Relaxed structures: GaY3N4

One point defect at a time was put into GaY3N4: N vacancy (site 2 of 4); N vacancy (site 3 of 4). The perfect cell has 32 atoms. Its lattice was held, and the atoms relaxed.

A neutral N vacancy (site 2 of 4) in GaY3N4 (P3m1), 32-atom cell, spin-polarized, relaxed in PBE (VASP):
{"group": "P3m1", "cell": {"a": 7.529, "c": 10.834}, "sites": [["Ga", "1a", 0, 0, 0.0113], ["Ga", "3d", 0.0002, 0.5001, 0.0049], ["N", "1a", 0, 0, 0.7031], ["N", "1c", "2/3", "1/3", 0.4336], ["N", "1c", "2/3", "1/3", 0.9728], ["N", "3d", 0.0009, 0.5005, 0.6966], ["N", "3d", 0.004, 0.502, 0.1891], ["N", "3d", 0.1642, 0.3284, 0.4287], ["N", "3d", 0.1669, 0.3337, 0.9754], ["Y", "1a", 0, 0, 0.4916], ["Y", "1c", "2/3", "1/3", 0.2213], ["Y", "1c", "2/3", "1/3", 0.7561], ["Y", "3d", 0.0009, 0.5004, 0.4834], ["Y", "3d", 0.1654, 0.3309, 0.2174], ["Y", "3d", 0.1674, 0.3349, 0.7601]]}

A neutral N vacancy (site 3 of 4) in GaY3N4 (P3m1), 32-atom cell, spin-polarized, relaxed in PBE (VASP):
{"group": "P3m1", "cell": {"a": 7.529, "c": 10.834}, "sites": [["Ga", "1c", "2/3", "1/3", 0.0052], ["Ga", "3d", 0.1576, 0.3152, 0.0022], ["N", "1b", "1/3", "2/3", 0.4336], ["N", "1c", "2/3", "1/3", 0.1837], ["N", "1c", "2/3", "1/3", 0.7013], ["N", "3d", 0.1675, 0.3349, 0.1819], ["N", "3d", 0.1689, 0.3379, 0.6989], ["N", "3d", 0.3298, 0.1649, 0.9699], ["N", "3d", 0.3337, 0.1668, 0.4361], ["Y", "1b", "1/3", "2/3", 0.225], ["Y", "1b", "1/3", "2/3", 0.7623], ["Y", "1c", "2/3", "1/3", 0.4886], ["Y", "3d", 0.167, 0.3341, 0.4879], ["Y", "3d", 0.3335, 0.1667, 0.2229], ["Y", "3d", 0.3335, 0.1668, 0.757]]}
